Relaxed structures: SrCuTeF

The amount of Y in SrCuTeF was varied, by putting it in place of one Sr atom in cells of 32 and 16 atoms. In each cell the atoms and the lattice relaxed.

SrCuTeF (P4/nmm), relaxed in r2SCAN+D3(BJ):
{"group": "P4/nmm", "origin": 2, "cell": {"a": 4.217, "c": 9.107}, "sites": [["Cu", "2a", 0.25, 0.75, 0], ["F", "2b", 0.25, 0.75, 0.5], ["Sr", "2c", 0.25, 0.25, 0.6467], ["Te", "2c", 0.25, 0.25, 0.1751]]}

Y substituting for Sr in SrCuTeF (P4/nmm), 12.5% Y, relaxed in r2SCAN:
{"group": "I4mm", "cell": {"a": 8.465, "c": 18.174}, "sites": [["Cu", "8d", 0, 0.2644, 0.9971], ["Cu", "8d", 0, 0.2847, 0.508], ["F", "8d", 0, 0.2289, 0.2472], ["F", "8d", 0, 0.2508, 0.7482], ["Sr", "2a", 0, 0, 0.6727], ["Sr", "4b", 0, 0.5, 0.1756], ["Sr", "8c", 0.2481, 0.2481, 0.3229], ["Te", "2a", 0, 0, 0.4327], ["Te", "2a", 0, 0, 0.9146], ["Te", "4b", 0, 0.5, 0.4034], ["Te", "8c", 0.2403, 0.2403, 0.0893], ["Y", "2a", 0, 0, 0.1711]]}

Y substituting for Sr in SrCuTeF (P4/nmm), 12.5% Y, relaxed in PBEsol:
{"group": "I4mm", "cell": {"a": 8.404, "c": 17.792}, "sites": [["Cu", "8d", 0, 0.2595, 0.9967], ["Cu", "8d", 0, 0.2815, 0.5074], ["F", "8d", 0, 0.2292, 0.2473], ["F", "8d", 0, 0.2515, 0.7484], ["Sr", "2a", 0, 0, 0.6715], ["Sr", "4b", 0, 0.5, 0.1744], ["Sr", "8c", 0.248, 0.248, 0.3243], ["Te", "2a", 0, 0, 0.4331], ["Te", "2a", 0, 0, 0.9128], ["Te", "4b", 0, 0.5, 0.4041], ["Te", "8c", 0.2407, 0.2407, 0.0896], ["Y", "2a", 0, 0, 0.1707]]}

Y substituting for Sr in SrCuTeF (P4/nmm), 12.5% Y, relaxed in r2SCAN+D3(BJ):
{"group": "I4mm", "cell": {"a": 8.421, "c": 17.957}, "sites": [["Cu", "8d", 0, 0.2606, 0.9969], ["Cu", "8d", 0, 0.2804, 0.5074], ["F", "8d", 0, 0.2297, 0.2475], ["F", "8d", 0, 0.2511, 0.7485], ["Sr", "2a", 0, 0, 0.6725], ["Sr", "4b", 0, 0.5, 0.1752], ["Sr", "8c", 0.2478, 0.2478, 0.3236], ["Te", "2a", 0, 0, 0.4309], ["Te", "2a", 0, 0, 0.9129], ["Te", "4b", 0, 0.5, 0.4043], ["Te", "8c", 0.2409, 0.2409, 0.0899], ["Y", "2a", 0, 0, 0.17]]}

Y substituting for Sr in SrCuTeF (P4/nmm), 25% Y, spin-polarized, relaxed in r2SCAN:
{"group": "I4mm", "cell": {"a": 5.976, "c": 18.065}, "sites": [["Cu", "8c", 0.2155, 0.2155, 0.7561], ["F", "8c", 0.2329, 0.2329, 0.9941], ["Sr", "2a", 0, 0, 0.4261], ["Sr", "4b", 0, 0.5, 0.0718], ["Te", "2a", 0, 0, 0.1755], ["Te", "2a", 0, 0, 0.6474], ["Te", "4b", 0, 0.5, 0.343], ["Y", "2a", 0, 0, 0.9204]]}

Y substituting for Sr in SrCuTeF (P4/nmm), 25% Y, spin-polarized, relaxed in PBEsol:
{"group": "I4mm", "cell": {"a": 5.901, "c": 17.823}, "sites": [["Cu", "8c", 0.2213, 0.2213, 0.7552], ["F", "8c", 0.2328, 0.2328, 0.9947], ["Sr", "2a", 0, 0, 0.4243], ["Sr", "4b", 0, 0.5, 0.073], ["Te", "2a", 0, 0, 0.1755], ["Te", "2a", 0, 0, 0.649], ["Te", "4b", 0, 0.5, 0.3434], ["Y", "2a", 0, 0, 0.9186]]}

Y substituting for Sr in SrCuTeF (P4/nmm), 25% Y, spin-polarized, relaxed in r2SCAN+D3(BJ):
{"group": "I4mm", "cell": {"a": 5.938, "c": 17.913}, "sites": [["Cu", "8c", 0.2178, 0.2178, 0.7554], ["F", "8c", 0.2333, 0.2333, 0.9946], ["Sr", "2a", 0, 0, 0.4263], ["Sr", "4b", 0, 0.5, 0.0724], ["Te", "2a", 0, 0, 0.1744], ["Te", "2a", 0, 0, 0.6476], ["Te", "4b", 0, 0.5, 0.3434], ["Y", "2a", 0, 0, 0.92]]}
